Relaxed structures: Hf2Ti2S5Se3

In Hf2Ti2S5Se3, every Ti atom was replaced by Zr or Sn. Each began in the structure of Hf2Ti2S5Se3, and the atoms and the lattice relaxed within its symmetry.

Hf2Ti2S5Se3 (Pm), relaxed in rev-vdW-DF2 (VASP):
{"group": "Pm", "cell": {"a": 6.154, "b": 3.552, "c": 11.793, "beta": 90.72}, "sites": [["Hf", "1a", 0.999, 0, 0.0025], ["Hf", "1b", 0.4978, 0.5, 0.4928], ["S", "1a", 0.322, 0, 0.3731], ["S", "1b", 0.1625, 0.5, 0.6152], ["S", "1b", 0.1788, 0.5, 0.123], ["S", "1b", 0.8189, 0.5, 0.8814], ["S", "1b", 0.8422, 0.5, 0.3784], ["Se", "1a", 0.3378, 0, 0.8663], ["Se", "1a", 0.6569, 0, 0.1363], ["Se", "1a", 0.6823, 0, 0.633], ["Ti", "1a", 0.0029, 0, 0.4969], ["Ti", "1b", 0.499, 0.5, 0.0011]]}

Hf2Zr2S5Se3 (Pm), relaxed in rev-vdW-DF2 (VASP):
{"group": "Pm", "cell": {"a": 6.364, "b": 3.674, "c": 11.954, "beta": 90.57}, "sites": [["Hf", "1a", 0.9964, 0, 0.0019], ["Hf", "1b", 0.5009, 0.5, 0.4951], ["S", "1a", 0.3392, 0, 0.3759], ["S", "1b", 0.1635, 0.5, 0.121], ["S", "1b", 0.1747, 0.5, 0.6167], ["S", "1b", 0.8301, 0.5, 0.8823], ["S", "1b", 0.8309, 0.5, 0.3765], ["Se", "1a", 0.3242, 0, 0.8642], ["Se", "1a", 0.6667, 0, 0.1376], ["Se", "1a", 0.6718, 0, 0.6323], ["Zr", "1a", 0.0054, 0, 0.4957], ["Zr", "1b", 0.4962, 0.5, 0.0008]]}

Hf2Sn2S5Se3 (Pm), relaxed in HSE06+D3 (VASP):
{"group": "Pm", "cell": {"a": 6.449, "b": 3.676, "c": 12.429, "beta": 92.1}, "sites": [["Hf", "1a", 0.9997, 0, 0.0022], ["Hf", "1b", 0.4985, 0.5, 0.4885], ["S", "1a", 0.3287, 0, 0.3802], ["S", "1b", 0.1656, 0.5, 0.1159], ["S", "1b", 0.18, 0.5, 0.6111], ["S", "1b", 0.8339, 0.5, 0.3831], ["S", "1b", 0.8345, 0.5, 0.8878], ["Se", "1a", 0.3285, 0, 0.8727], ["Se", "1a", 0.665, 0, 0.6242], ["Se", "1a", 0.6693, 0, 0.1301], ["Sn", "1a", 0.9967, 0, 0.503], ["Sn", "1b", 0.4996, 0.5, 0.0011]]}

Hf2Sn2S5Se3 (Pm), relaxed in rev-vdW-DF2 (VASP):
{"group": "Pm", "cell": {"a": 6.514, "b": 3.69, "c": 11.977, "beta": 91.98}, "sites": [["Hf", "1a", 0.0004, 0, 0.0023], ["Hf", "1b", 0.497, 0.5, 0.4859], ["S", "1a", 0.3288, 0, 0.3737], ["S", "1b", 0.1638, 0.5, 0.1216], ["S", "1b", 0.1864, 0.5, 0.6182], ["S", "1b", 0.8294, 0.5, 0.3768], ["S", "1b", 0.8383, 0.5, 0.8821], ["Se", "1a", 0.325, 0, 0.865], ["Se", "1a", 0.6607, 0, 0.6306], ["Se", "1a", 0.6744, 0, 0.1378], ["Sn", "1a", 0.9951, 0, 0.505], ["Sn", "1b", 0.5005, 0.5, 0.0011]]}

Hf2Sn2S5Se3 (Pm), relaxed in r2SCAN+D3(BJ) (VASP):
{"group": "Pm", "cell": {"a": 6.462, "b": 3.685, "c": 12.138, "beta": 91.95}, "sites": [["Hf", "1a", 0.9997, 0, 0.0026], ["Hf", "1b", 0.4986, 0.5, 0.4888], ["S", "1a", 0.3291, 0, 0.3775], ["S", "1b", 0.1651, 0.5, 0.119], ["S", "1b", 0.1801, 0.5, 0.6144], ["S", "1b", 0.8323, 0.5, 0.3793], ["S", "1b", 0.8355, 0.5, 0.8853], ["Se", "1a", 0.3276, 0, 0.8691], ["Se", "1a", 0.6652, 0, 0.6271], ["Se", "1a", 0.6697, 0, 0.1338], ["Sn", "1a", 0.9976, 0, 0.5022], ["Sn", "1b", 0.4996, 0.5, 0.0011]]}

Hf2Sn2S5Se3 (Pm), held on the lattice of Hf2Ti2S5Se3, relaxed in HSE06+D3 (VASP):
{"group": "Pm", "cell": {"a": 6.151, "b": 3.563, "c": 12.14, "beta": 90.79}, "sites": [["Hf", "1a", 0.9984, 0, 0.0023], ["Hf", "1b", 0.5007, 0.5, 0.4907], ["S", "1a", 0.3343, 0, 0.3734], ["S", "1b", 0.1592, 0.5, 0.1234], ["S", "1b", 0.1745, 0.5, 0.6183], ["S", "1b", 0.8389, 0.5, 0.8804], ["S", "1b", 0.8394, 0.5, 0.3751], ["Se", "1a", 0.3323, 0, 0.8656], ["Se", "1a", 0.6615, 0, 0.6314], ["Se", "1a", 0.6628, 0, 0.1373], ["Sn", "1a", 0.9996, 0, 0.5009], ["Sn", "1b", 0.4984, 0.5, 0.0011]]}

Hf2Sn2S5Se3 (Pm), held on the lattice of Hf2Ti2S5Se3, relaxed in rev-vdW-DF2 (VASP):
{"group": "Pm", "cell": {"a": 6.154, "b": 3.552, "c": 11.794, "beta": 90.72}, "sites": [["Hf", "1a", 0.9986, 0, 0.0034], ["Hf", "1b", 0.4997, 0.5, 0.4896], ["S", "1a", 0.3342, 0, 0.3674], ["S", "1b", 0.1586, 0.5, 0.1298], ["S", "1b", 0.1795, 0.5, 0.6253], ["S", "1b", 0.835, 0.5, 0.368], ["S", "1b", 0.8423, 0.5, 0.8748], ["Se", "1a", 0.3266, 0, 0.8576], ["Se", "1a", 0.6609, 0, 0.6379], ["Se", "1a", 0.6664, 0, 0.1448], ["Sn", "1a", 0.9992, 0, 0.5011], ["Sn", "1b", 0.499, 0.5, 0.0003]]}

Hf2Sn2S5Se3 (Pm), held on the lattice of Hf2Ti2S5Se3, relaxed in r2SCAN+D3(BJ) (VASP):
{"group": "Pm", "cell": {"a": 6.174, "b": 3.567, "c": 11.847, "beta": 90.73}, "sites": [["Hf", "1a", 0.9982, 0, 0.0029], ["Hf", "1b", 0.5006, 0.5, 0.4908], ["S", "1a", 0.3341, 0, 0.3708], ["S", "1b", 0.1596, 0.5, 0.1265], ["S", "1b", 0.1755, 0.5, 0.6217], ["S", "1b", 0.8377, 0.5, 0.3716], ["S", "1b", 0.8391, 0.5, 0.8778], ["Se", "1a", 0.33, 0, 0.862], ["Se", "1a", 0.6632, 0, 0.6343], ["Se", "1a", 0.6634, 0, 0.1406], ["Sn", "1a", 0.0004, 0, 0.5004], ["Sn", "1b", 0.4982, 0.5, 0.0007]]}
